Computed properties of CoNiCuAl3 (Pm)

The starting structure is that of NiAl (Pm-3m), with 1/3 of the Ni replaced by Co and 1/3 of the Ni replaced by Cu in one ordered arrangement.

PBEsol: plane-wave DFT (VASP), gave the structure
MACE-MPA-0: machine-learned potential, relaxed for itself

Computing times, on virtual CPUs of a shared server
Method | k-points | One run
PBEsol (VASP) | 6×12×5 | 4.5 min on 16 CPUs
MACE-MPA-0 | n/a | under 1 s on 1 CPU
One run is the wall time to compute the 12-atom cell from scratch, at fixed geometry with those k-points, plus any analysis of its bands, orbitals and charges, which differs between methods.

The density of states is a broadened average over interpolated bands, and can be 20% or more from the value at the Fermi level itself. The spins were started parallel, and another order may lie lower.

The crystal is monoclinic (Pm). Its primitive cell in POSCAR format:
CoNiCuAl3
1.0
-2.1347 6.125 0
0 0 2.8674
8.1664 -0.0002 0
Al Co Ni Cu
6 2 2 2
Direct
0.9879 0.5 0.2504
0.3229 0.5 0.5851
0.0086 0.5 0.7518
0.6699 0.5 0.9242
0.3352 0.5 0.0779
0.6755 0.5 0.4105
0.9985 0 0.5023
0.6621 0 0.1646
0.0019 0 0.0026
0.339 0 0.8334
0.3308 0 0.3318
0.6677 0 0.6653

Property | PBEsol | MACE-MPA-0
Formation energy (eV/atom) | −0.513 | −0.496
Spin moment per atom (μB) | 0.06 | n/a
Volume per atom (Å³) | 11.95 | 12.17
Bulk modulus (GPa) | n/a | 162
Density of states within 0.4 eV of E_F (states/eV per atom) | 0.43 | n/a

It has no band gap in PBEsol, and the states at the Fermi level are mainly Co d and Ni d. The force field EAM has no result, as it relaxes the parent to another structure.

At 0 K, MACE-MPA-0 finds no imaginary vibration in a supercell of 24 atoms.